Relaxed structures: Ta2Nb2AsP3

A uniaxial stress strained Ta2Nb2AsP3 along [100]. Positive strain is tensile. Indices refer to the conventional cell of the ordered crystal (Pmm2). The atoms and the rest of the lattice relaxed, so that the only stress is the imposed one.

Ta2Nb2AsP3 (Pmm2), -2.4% uniaxial strain along [100], relaxed in r2SCAN (VASP):
{"group": "Pmm2", "cell": {"a": 3.269, "b": 3.396, "c": 11.592}, "sites": [["As", "1a", 0, 0, 0.0842], ["Nb", "1c", 0.5, 0, 0.7469], ["Nb", "1d", 0.5, 0.5, 0.9942], ["P", "1b", 0, 0.5, 0.8292], ["P", "1c", 0.5, 0, 0.336], ["P", "1d", 0.5, 0.5, 0.5832], ["Ta", "1a", 0, 0, 0.5014], ["Ta", "1b", 0, 0.5, 0.2555]]}

Ta2Nb2AsP3 (Pmm2), -2.4% uniaxial strain along [100], relaxed in PBEsol (GPAW):
{"group": "Pmm2", "cell": {"a": 3.255, "b": 3.384, "c": 11.46}, "sites": [["As", "1a", 0, 0, 0.0834], ["Nb", "1c", 0.5, 0, 0.7474], ["Nb", "1d", 0.5, 0.5, 0.9942], ["P", "1b", 0, 0.5, 0.8287], ["P", "1c", 0.5, 0, 0.3357], ["P", "1d", 0.5, 0.5, 0.5837], ["Ta", "1a", 0, 0, 0.502], ["Ta", "1b", 0, 0.5, 0.2554]]}

Ta2Nb2AsP3 (Pmm2), -1.2% uniaxial strain along [100], relaxed in r2SCAN (VASP):
{"group": "Pmm2", "cell": {"a": 3.31, "b": 3.381, "c": 11.556}, "sites": [["As", "1a", 0, 0, 0.0837], ["Nb", "1c", 0.5, 0, 0.7473], ["Nb", "1d", 0.5, 0.5, 0.994], ["P", "1b", 0, 0.5, 0.8292], ["P", "1c", 0.5, 0, 0.3361], ["P", "1d", 0.5, 0.5, 0.5829], ["Ta", "1a", 0, 0, 0.5013], ["Ta", "1b", 0, 0.5, 0.256]]}

Ta2Nb2AsP3 (Pmm2), -1.2% uniaxial strain along [100], relaxed in PBEsol (GPAW):
{"group": "Pmm2", "cell": {"a": 3.295, "b": 3.368, "c": 11.42}, "sites": [["As", "1a", 0, 0, 0.0829], ["Nb", "1c", 0.5, 0, 0.7478], ["Nb", "1d", 0.5, 0.5, 0.9939], ["P", "1b", 0, 0.5, 0.8288], ["P", "1c", 0.5, 0, 0.3358], ["P", "1d", 0.5, 0.5, 0.5833], ["Ta", "1a", 0, 0, 0.5019], ["Ta", "1b", 0, 0.5, 0.256]]}

Ta2Nb2AsP3 (Pmm2), +1.2% uniaxial strain along [100], relaxed in r2SCAN (VASP):
{"group": "Pmm2", "cell": {"a": 3.353, "b": 3.39, "c": 11.482}, "sites": [["As", "1a", 0, 0, 0.9171], ["Nb", "1b", 0, 0.5, 0.252], ["Nb", "1d", 0.5, 0.5, 0.0063], ["P", "1b", 0, 0.5, 0.6637], ["P", "1c", 0.5, 0, 0.1706], ["P", "1d", 0.5, 0.5, 0.4178], ["Ta", "1a", 0, 0, 0.499], ["Ta", "1c", 0.5, 0, 0.743]]}

Ta2Nb2AsP3 (Pmm2), +1.2% uniaxial strain along [100], relaxed in PBEsol (GPAW):
{"group": "Pmm2", "cell": {"a": 3.338, "b": 3.375, "c": 11.342}, "sites": [["As", "1a", 0, 0, 0.9181], ["Nb", "1b", 0, 0.5, 0.2514], ["Nb", "1d", 0.5, 0.5, 0.0064], ["P", "1b", 0, 0.5, 0.6639], ["P", "1c", 0.5, 0, 0.171], ["P", "1d", 0.5, 0.5, 0.4175], ["Ta", "1a", 0, 0, 0.4982], ["Ta", "1c", 0.5, 0, 0.743]]}

Ta2Nb2AsP3 (Pmm2), +2.4% uniaxial strain along [100], relaxed in r2SCAN (VASP):
{"group": "Pmm2", "cell": {"a": 3.339, "b": 3.43, "c": 11.446}, "sites": [["As", "1a", 0, 0, 0.9174], ["Nb", "1b", 0, 0.5, 0.2517], ["Nb", "1d", 0.5, 0.5, 0.0064], ["P", "1b", 0, 0.5, 0.6636], ["P", "1c", 0.5, 0, 0.1706], ["P", "1d", 0.5, 0.5, 0.4181], ["Ta", "1a", 0, 0, 0.4991], ["Ta", "1c", 0.5, 0, 0.7425]]}

Ta2Nb2AsP3 (Pmm2), +2.4% uniaxial strain along [100], relaxed in PBEsol (GPAW):
{"group": "Pmm2", "cell": {"a": 3.323, "b": 3.415, "c": 11.309}, "sites": [["As", "1a", 0, 0, 0.9185], ["Nb", "1b", 0, 0.5, 0.251], ["Nb", "1d", 0.5, 0.5, 0.0065], ["P", "1b", 0, 0.5, 0.6638], ["P", "1c", 0.5, 0, 0.1709], ["P", "1d", 0.5, 0.5, 0.4179], ["Ta", "1a", 0, 0, 0.4984], ["Ta", "1c", 0.5, 0, 0.7425]]}

Ta2Nb2AsP3 (Pmm2), +2.4% uniaxial strain along [100], other dimensions held, relaxed in r2SCAN (VASP):
{"group": "Pmm2", "cell": {"a": 3.367, "b": 3.43, "c": 11.519}, "sites": [["As", "1a", 0, 0, 0.9172], ["Nb", "1b", 0, 0.5, 0.2519], ["Nb", "1d", 0.5, 0.5, 0.0063], ["P", "1b", 0, 0.5, 0.6636], ["P", "1c", 0.5, 0, 0.1706], ["P", "1d", 0.5, 0.5, 0.418], ["Ta", "1a", 0, 0, 0.4991], ["Ta", "1c", 0.5, 0, 0.7427]]}

Ta2Nb2AsP3 (Pmm2), +2.4% uniaxial strain along [100], other dimensions held, relaxed in PBEsol (GPAW):
{"group": "Pmm2", "cell": {"a": 3.353, "b": 3.415, "c": 11.38}, "sites": [["As", "1a", 0, 0, 0.9182], ["Nb", "1b", 0, 0.5, 0.2513], ["Nb", "1d", 0.5, 0.5, 0.0064], ["P", "1b", 0, 0.5, 0.6638], ["P", "1c", 0.5, 0, 0.1709], ["P", "1d", 0.5, 0.5, 0.4177], ["Ta", "1a", 0, 0, 0.4984], ["Ta", "1c", 0.5, 0, 0.7427]]}
